Relaxed structures: Zr2TiNi

In Zr2TiNi, every Ni atom was replaced by Cu or Pt. Each began in the structure of Zr2TiNi, and the atoms and the lattice relaxed within its symmetry.

Zr2TiNi (P4/mmm), relaxed in SOGGA (VASP):
{"group": "P4/mmm", "cell": {"a": 3.135, "c": 7.103}, "sites": [["Ni", "1d", 0.5, 0.5, 0.5], ["Ti", "1c", 0.5, 0.5, 0], ["Zr", "2g", 0, 0, 0.2729]]}

Zr2TiNi (P4/mmm), relaxed in LDA (Quantum ESPRESSO):
{"group": "P4/mmm", "cell": {"a": 3.115, "c": 7.012}, "sites": [["Ni", "1d", 0.5, 0.5, 0.5], ["Ti", "1c", 0.5, 0.5, 0], ["Zr", "2g", 0, 0, 0.2724]]}

Zr2TiCu (P4/mmm), relaxed in SOGGA (VASP):
{"group": "P4/mmm", "cell": {"a": 3.056, "c": 7.713}, "sites": [["Cu", "1d", 0.5, 0.5, 0.5], ["Ti", "1c", 0.5, 0.5, 0], ["Zr", "2g", 0, 0, 0.2656]]}

Zr2TiCu (P4/mmm), relaxed in LDA (Quantum ESPRESSO):
{"group": "P4/mmm", "cell": {"a": 3.033, "c": 7.627}, "sites": [["Cu", "1d", 0.5, 0.5, 0.5], ["Ti", "1c", 0.5, 0.5, 0], ["Zr", "2g", 0, 0, 0.2654]]}

Zr2TiPt (P4/mmm), unstable to distortion according to a learned potential, relaxed in PBEsol (VASP):
{"group": "P4/mmm", "cell": {"a": 3.313, "c": 6.775}, "sites": [["Pt", "1d", 0.5, 0.5, 0.5], ["Ti", "1c", 0.5, 0.5, 0], ["Zr", "2g", 0, 0, 0.2585]]}

Zr2TiPt (P4/mmm), unstable to distortion according to a learned potential, relaxed in LDA (Quantum ESPRESSO):
{"group": "P4/mmm", "cell": {"a": 3.29, "c": 6.685}, "sites": [["Pt", "1d", 0.5, 0.5, 0.5], ["Ti", "1c", 0.5, 0.5, 0], ["Zr", "2g", 0, 0, 0.2577]]}

Zr2TiPt (P4/mmm), held on the lattice of Zr2TiNi, relaxed in r2SCAN (VASP):
{"group": "P4/mmm", "cell": {"a": 3.171, "c": 7.216}, "sites": [["Pt", "1d", 0.5, 0.5, 0.5], ["Ti", "1c", 0.5, 0.5, 0], ["Zr", "2g", 0, 0, 0.2587]]}

Zr2TiPt (P4/mmm), held on the lattice of Zr2TiNi, relaxed in PBEsol (VASP):
{"group": "P4/mmm", "cell": {"a": 3.141, "c": 7.116}, "sites": [["Pt", "1d", 0.5, 0.5, 0.5], ["Ti", "1c", 0.5, 0.5, 0], ["Zr", "2g", 0, 0, 0.2572]]}

Zr2TiPt (P4/mmm), held on the lattice of Zr2TiNi, relaxed in LDA (Quantum ESPRESSO):
{"group": "P4/mmm", "cell": {"a": 3.115, "c": 7.012}, "sites": [["Pt", "1d", 0.5, 0.5, 0.5], ["Ti", "1c", 0.5, 0.5, 0], ["Zr", "2g", 0, 0, 0.2559]]}
